Computed properties of WMoN2 (C2/m)

The starting structure is that of MoN (P6_3/mmc), with 1/2 of the Mo replaced by W in one ordered arrangement.

The geometry is from PBEsol (VASP, 520 eV cutoff) under symmetry constraints. Values from the machine-learned potential PET-MAD-S 1.6 follow a separate relaxation.

Computing times, on virtual CPUs of a shared server
Method | k-points | One run
PBEsol (VASP) | 11×11×5 | 3.5 min on 12 CPUs
PET-MAD-S 1.6 | n/a | under 1 s on 1 CPU
One run is the wall time to compute the 12-atom cell from scratch, at fixed geometry with those k-points, plus any analysis of its bands, orbitals and charges, which differs between methods.

A machine-learned potential finds that this structure, once disturbed, distorts and gains at least 9 meV per atom. The density of states is a broadened average over interpolated bands, and can be 20% or more from the value at the Fermi level itself. The k-mesh alone can make changes of about 3% in the density of states, so its trend here is hardly resolved.

data_WMoN2
_symmetry_space_group_name_H-M 'C2/m'
_symmetry_Int_Tables_number 12
_cell_length_a 12.404
_cell_length_b 2.83
_cell_length_c 7.52
_cell_angle_alpha 90
_cell_angle_beta 116.01
_cell_angle_gamma 90
loop_
_atom_site_label
_atom_site_fract_x
_atom_site_fract_y
_atom_site_fract_z
N1 0.6383 0 0.0264
N2 0.305 0 0.3598
N3 0.0261 0 0.3029
Mo1 0.3339 0 0.665
Mo2 0 0.5 0.5
W1 0 0 0
W2 0.167 0 0.8314

Property | Method and value
Formation energy (eV/atom) | PBEsol gives −0.527, PET-MAD-S 1.6 gives −0.408
Volume per atom (Å³) | PBEsol gives 9.89, PET-MAD-S 1.6 gives 9.99
Bulk modulus (GPa) | PET-MAD-S 1.6 gives 324
Density of states within 0.4 eV of E_F (states/eV per atom) | PBEsol gives 0.44

It has no band gap in PBEsol, and the states at the Fermi level are mainly Mo d and W d.

At 0 K, PET-MAD-S 1.6 finds it unstable, with imaginary vibration in a supercell of 24 atoms (down to 167i cm⁻¹).